Monoclinic Ge3Sn2SiN8 from first principles

This crystal was derived from Ge3Si3N8 (P3; itself made from Si3N4 by substitution) by replacing 66.7% of the Si by Sn in an ordered pattern.

Our DFT code relaxed the cell in PBE, with our DFT code's soft PAW datasets, plane waves to 420 eV, Gaussian smearing of 0.02 eV. That geometry also served for the hybrid HSE06 (our DFT code). A copy was also relaxed with the machine-learned potential PET-OMat-S+D3(BJ).

Computing times, on virtual CPUs of a shared Intel Xeon (Granite Rapids) server
Method | k-points | One run
PBE (our DFT code) | 4×4×8 | 2.6 min on 1 CPU
HSE06 (our DFT code) | 2×2×5 | 6.3 min on 1 CPU
PET-OMat-S+D3(BJ) | n/a | under 1 s on 1 CPU
One run is the wall time to compute the 14-atom cell from scratch, at fixed geometry with those k-points, plus any analysis of its bands, orbitals and charges, which differs between methods.

data_Ge3Sn2SiN8
_symmetry_space_group_name_H-M 'Pm'
_symmetry_Int_Tables_number 6
_cell_length_a 8.22
_cell_length_b 3.192
_cell_length_c 8.243
_cell_angle_alpha 90
_cell_angle_beta 117.94
_cell_angle_gamma 90
loop_
_atom_site_label
_atom_site_fract_x
_atom_site_fract_y
_atom_site_fract_z
N1 0.6453 0 0.9563
N2 0.0032 0.5 0.2852
N3 0.3353 0 0.3752
N4 0.2885 0.5 0.0089
N5 0.009 0 0.6848
N6 0.7062 0.5 0.6667
N7 0.3282 0.5 0.6738
N8 0.6799 0 0.3557
Sn1 0.8428 0 0.2316
Sn2 0.4058 0 0.1681
Si1 0.7646 0 0.5945
Ge1 0.2535 0.5 0.4263
Ge2 0.1528 0.5 0.7567
Ge3 0.5849 0.5 0.8162

Band gap (eV): PBE gives 1.22, HSE06 gives 2.57
Formation energy (eV/atom): PBE gives 0.026, PET-OMat-S+D3(BJ) gives −0.182
Volume per atom (Å³): PBE gives 13.65, PET-OMat-S+D3(BJ) gives 13.26
Bulk modulus (GPa): PBE gives 120, PET-OMat-S+D3(BJ) gives 111

In PBE the gap is direct; the valence edge is mainly N p; the conduction edge is mainly N s and Ge s. Local-orbital LDA in the program CP2K disagrees on the formation energy, giving −0.407 eV/atom.

At 0 K, PBE finds no imaginary vibration at the zone centre. In PBE it is unstable against its elements.